Crystal record: MgTl2ZnF6 (Fm-3m)

The starting structure is a calculated one from the Alexandria database (agm004927872).

Method
HSE06: hybrid DFT (our DFT code), gave the structure
r2SCAN: meta-GGA DFT (our DFT code), relaxed for itself
HISS+SOC: hybrid DFT (our DFT code), relaxed for itself
AM05+U: plane-wave DFT (VASP; U = 7.5 eV on Zn d), relaxed for itself

Computing times, on virtual CPUs of a shared Intel Xeon server
Method | k-points | One run
HSE06 (our DFT code) | 5×5×5 | 2 min on 2 CPUs
HSE06 (VASP) | 3×3×3 | not given
r2SCAN (our DFT code) | 5×5×5 | 49 s on 1 CPU
AM05+U (VASP) | 5×5×5 | not given
MS2 (GPAW) | 5×5×5 | not given
HISS+SOC (our DFT code) | 3×3×3 | 2 min on 4 CPUs
One run is the wall time to compute the 10-atom cell from scratch, at fixed geometry with those k-points, plus any analysis of its bands, orbitals and charges, which differs between methods. Semilocal runs correct the energies, forces and stresses of HSE06 (VASP) and HISS+SOC (our DFT code) for a coarse k-mesh, and a single run's time leaves them out.

HISS is a doubly range-separated hybrid on PBE, with exact exchange only at middle range.

Structure
data_MgTl2ZnF6
_symmetry_space_group_name_H-M 'Fm-3m'
_symmetry_Int_Tables_number 225
_cell_length_a 8.269
_cell_length_b 8.269
_cell_length_c 8.269
_cell_angle_alpha 90
_cell_angle_beta 90
_cell_angle_gamma 90
loop_
_atom_site_label
_atom_site_fract_x
_atom_site_fract_y
_atom_site_fract_z
F1 0 0 0.2474
Mg1 0 0 0
Zn1 0 0 0.5
Tl1 0.25 0.25 0.25

Mg has 6 F at 2.05 Å; Zn has 6 F at 2.09 Å.

Properties
Property | Method and value
Band gap (eV) | HSE06 gives 5.15, r2SCAN gives 4.48, HISS+SOC gives 5.36, AM05+U gives 4.06
Formation energy (eV/atom) | HSE06 gives −2.560, r2SCAN gives −2.706
Volume per atom (Å³) | HSE06 gives 14.13, r2SCAN gives 13.78, HISS+SOC gives 13.89, AM05+U gives 13.53
Bulk modulus (GPa) | HISS+SOC gives 80
Harmonic-mean electron mass (m_e) | r2SCAN gives 0.468, HISS+SOC gives 0.463, AM05+U gives 0.444
Harmonic-mean hole mass (m_e) | HISS+SOC gives 1.53
Shear modulus (GPa) | HISS+SOC gives 36
Debye temperature from elasticity (K) | HISS+SOC gives 308

In HSE06 the gap is direct.

Stability
At 0 K, HISS+SOC finds no imaginary vibration at the zone centre.